Relaxed structures: CdSe

In CdSe, a fraction x of the Se atoms was replaced by S. Every composition used one cell of 12 atoms with 6 of these sites, and the atoms and the lattice relaxed.

Cd3SeS2 (Imm2), relaxed in r2SCAN+D3(BJ) (our DFT code):
{"group": "Imm2", "cell": {"a": 4.193, "b": 12.587, "c": 5.928}, "sites": [["Cd", "2b", 0, 0.5, 0.9849], ["Cd", "4d", 0, 0.1718, 0.0074], ["S", "4d", 0, 0.3321, 0.749], ["Se", "2a", 0, 0, 0.7522]]}

Cd3SeS2 (Imm2), relaxed in LDA (CP2K):
{"group": "Imm2", "cell": {"a": 4.156, "b": 12.474, "c": 5.877}, "sites": [["Cd", "2a", 0, 0, 0.9861], ["Cd", "4d", 0, 0.3284, 0.0068], ["S", "4d", 0, 0.1677, 0.749], ["Se", "2b", 0, 0.5, 0.7522]]}

Cd6SeS5 (Cm), relaxed in r2SCAN (our DFT code):
{"group": "Cm", "cell": {"a": 7.249, "b": 12.56, "c": 7.249, "beta": 109.45}, "sites": [["Cd", "2a", 0.0101, 0, 0.004], ["Cd", "2a", 0.4976, 0, 0.4889], ["Cd", "4b", 0.4965, 0.1723, 0.0031], ["Cd", "4b", 0.4997, 0.3338, 0.5004], ["S", "2a", 0.1248, 0, 0.376], ["S", "4b", 0.1248, 0.1661, 0.8739], ["S", "4b", 0.1256, 0.3316, 0.3756], ["Se", "2a", 0.1244, 0.5, 0.8752]]}

Cd6SeS5 (Cm), relaxed in PBEsol (our DFT code):
{"group": "Cm", "cell": {"a": 7.184, "b": 12.447, "c": 7.184, "beta": 109.46}, "sites": [["Cd", "2a", 0.0026, 0.5, 0.5114], ["Cd", "2a", 0.4896, 0.5, 0.9959], ["Cd", "4b", 0.0003, 0.1662, 0.4996], ["Cd", "4b", 0.0036, 0.3275, 0.9967], ["S", "2a", 0.3752, 0.5, 0.6239], ["S", "4b", 0.3744, 0.1684, 0.6244], ["S", "4b", 0.3752, 0.3339, 0.1262], ["Se", "2a", 0.3757, 0, 0.1248]]}
